Relaxed structures: CoSbS

One point defect at a time was put into CoSbS: S vacancy; Co vacancy. The perfect cell has 24 atoms. Its lattice was held, and the atoms relaxed.

A neutral S vacancy in CoSbS (P213), 24-atom cell, relaxed in r2SCAN (VASP):
{"group": "R3", "cell": {"a": 8.24, "c": 20.183}, "sites": [["Co", "3a", 0, 0, 0.0086], ["Co", "3a", 0, 0, 0.5066], ["Co", "9b", 0.0002, 0.475, 0.9949], ["Co", "9b", 0.0122, 0.488, 0.4974], ["S", "3a", 0, 0, 0.8112], ["S", "9b", 0.0007, 0.2461, 0.0631], ["S", "9b", 0.0102, 0.2504, 0.5619], ["Sb", "3a", 0, 0, 0.2045], ["Sb", "3a", 0, 0, 0.6873], ["Sb", "9b", 0.0019, 0.7527, 0.4347], ["Sb", "9b", 0.0101, 0.7514, 0.9381]]}

A neutral S vacancy in CoSbS (P213), 24-atom cell, relaxed in PBEsol (VASP):
{"group": "R3", "cell": {"a": 8.139, "c": 19.936}, "sites": [["Co", "3a", 0, 0, 0.0108], ["Co", "3a", 0, 0, 0.5087], ["Co", "9b", 0.0045, 0.4719, 0.9943], ["Co", "9b", 0.0164, 0.4858, 0.4966], ["S", "3a", 0, 0, 0.8121], ["S", "9b", 0.0091, 0.2503, 0.5617], ["S", "9b", 0.0884, 0.42, 0.7298], ["Sb", "3a", 0, 0, 0.2011], ["Sb", "3a", 0, 0, 0.6852], ["Sb", "9b", 0.0065, 0.7555, 0.435], ["Sb", "9b", 0.0166, 0.7541, 0.9393]]}
